Sr2CdO3 (Imm2)

The starting structure is a calculated one from the Alexandria database (agm003417026).

The geometry is from PBEsol (our DFT code, 420 eV cutoff) under symmetry constraints. Values from the hybrid HSE06 (our DFT code), the machine-learned potential SevenNet-l3i5 and r2SCAN (our DFT code) follow a separate relaxation.

Computing times, on virtual CPUs of a shared Intel Xeon server
Method | k-points | One run
PBEsol (our DFT code) | 7×7×7 | 97 s on 1 CPU
r2SCAN (our DFT code) | 7×7×7 | 73 s on 1 CPU
OFR2 (VASP) | 7×7×7 | not given
DSH (our DFT code) | 4×4×4 | 2.6 min on 1 CPU
HSE06 (our DFT code) | 5×5×5 | 4 min on 1 CPU
SevenNet-l3i5 | n/a | 1.2 s on 1 CPU
One run is the wall time to compute the 6-atom cell from scratch, at fixed geometry with those k-points, plus any analysis of its bands, orbitals and charges, which differs between methods. One run of DSH (our DFT code) leaves out the run for its permittivity. Semilocal runs correct the energies, forces and stresses of HSE06 (our DFT code) for a coarse k-mesh, and a single run's time leaves them out.

The relaxed crystal lies within 0.1 Å of the higher symmetry I4/mmm. In a test of crystals so near a higher symmetry, about one in twenty had stopped over 1 meV per atom short of its minimum. The HSE06 k-mesh is coarse, which can put its gap about 0.05 eV off.

Property | PBEsol | HSE06 | SevenNet-l3i5 | r2SCAN
Band gap (eV) | 1.52 | 2.84 | n/a | 2.02
Formation energy (eV/atom) | −2.215 | −2.168 | −2.157 | −2.379
Volume per atom (Å³) | 15.52 | 15.78 | 16.52 | 15.81
Bulk modulus (GPa) | 99 | n/a | 72 | 100
Harmonic-mean electron mass (m_e) | 0.314 | 0.342 | n/a | 0.345
Long-wavelength refractive index | 2.19 | n/a | n/a | 2.06
Shear modulus (GPa) | 55 | n/a | 45 | 57
Debye temperature from elasticity (K) | 403 | n/a | 366 | 409

In PBEsol the gap is indirect; the valence edge is mainly O p. The hybrid DSH in our DFT code disagrees on the band gap, giving 3.92 eV.

At 0 K, PBEsol finds no imaginary vibration at the zone centre, though HSE06 finds it unstable, with imaginary vibration at the zone centre (down to 42i cm⁻¹).

The crystal is orthorhombic (Imm2). Its primitive cell in extended XYZ format, in Å:
6
Lattice="-3.5559 0 0 0 0 -3.5559 1.7779 -7.3632 -1.7779" pbc="T T T"
O -1.778 0 -1.764
O -1.778 -5.005 -1.77
O 0 -2.359 -3.548
Sr -1.778 -2.366 -1.771
Sr 0 -4.997 -3.549
Cd 0 0 -3.553

Sr has 6 O at 2.37 to 2.64 Å; Cd has 6 O at 2.36 to 2.52 Å.